Hexagonal Sc4N2SbTe from first principles

Sc4N2SbTe was derived from Sc4C2SbTe (P-6m2) by replacing C by N.

How was it computed?
We optimised the atoms and lattice with plane-wave PBEsol in our DFT code, keeping the symmetry. For comparison we relaxed it with the machine-learned potential SevenNet-0.

Computing times, on virtual CPUs of a shared AMD EPYC server
Method | k-points | One run
PBEsol (our DFT code) | 14×14×3 | 32 s on 1 CPU
r2SCAN (our DFT code) | 14×14×3 | 50 s on 1 CPU
HSE06 (our DFT code) | 11×11×3 | 43 s on 6 CPUs
SevenNet-0 | n/a | under 1 s on 1 CPU
One run is the wall time to compute the 8-atom cell from scratch, at fixed geometry with those k-points, plus any analysis of its bands, orbitals and charges, which differs between methods.

The resistivity is only the part that phonons cause in a perfect, ordered crystal, by the Boltzmann equation with harmonic phonons and no thermal expansion. In tests, half of 74 compounds measured 1.1 to 2 times r2SCAN's value, or 1.2 to 2.1 times PBEsol's, in part from their defects. A quarter measured more, carbides often several times as much, and a few about a third less than was computed. With a mean free path under about 3 nm a real metal's resistivity begins to saturate. That is left out, and may be why PBEsol puts titanium's and vanadium's about 25% high. Vanadium's is 60% high in r2SCAN, which makes its coupling too strong. The mean over directions is the inverse of the mean conductivity, and is near a polycrystal's value.

Where are the atoms?
The crystal is hexagonal (P-6m2). Its primitive cell in POSCAR format:
Sc4N2SbTe
1.0
3.3584 0 0
-1.6792 2.9085 0
0 0 13.5201
N Sc Sb Te
2 4 1 1
Direct
0.6667 0.3333 0.2549
0.6667 0.3333 0.7451
0 0 0.3397
0 0 0.6603
0.3333 0.6667 0.1707
0.3333 0.6667 0.8293
0 0 0
0.3333 0.6667 0.5

What does the calculation predict?
Property | PBEsol | SevenNet-0
Formation energy (eV/atom) | −1.437 | −1.392
Volume per atom (Å³) | 16.51 | 17.10
Resistivity from phonons at 300 K (mean over directions), in μΩ cm | 43.1 | n/a
Bulk modulus (GPa) | 119 | 107

It has no band gap in PBEsol, and the states at the Fermi level are mainly Sc d. It has none in HSE06 either. r2SCAN in our DFT code disagrees on the resistivity from phonons at 300 K (mean over directions), giving 82.6 μΩ cm. VdW-DF2 in the program VASP disagrees on the volume per atom, giving 18.38 Å³.

What is known of its stability?
At 0 K, PBEsol finds no imaginary vibration in a supercell of 256 atoms.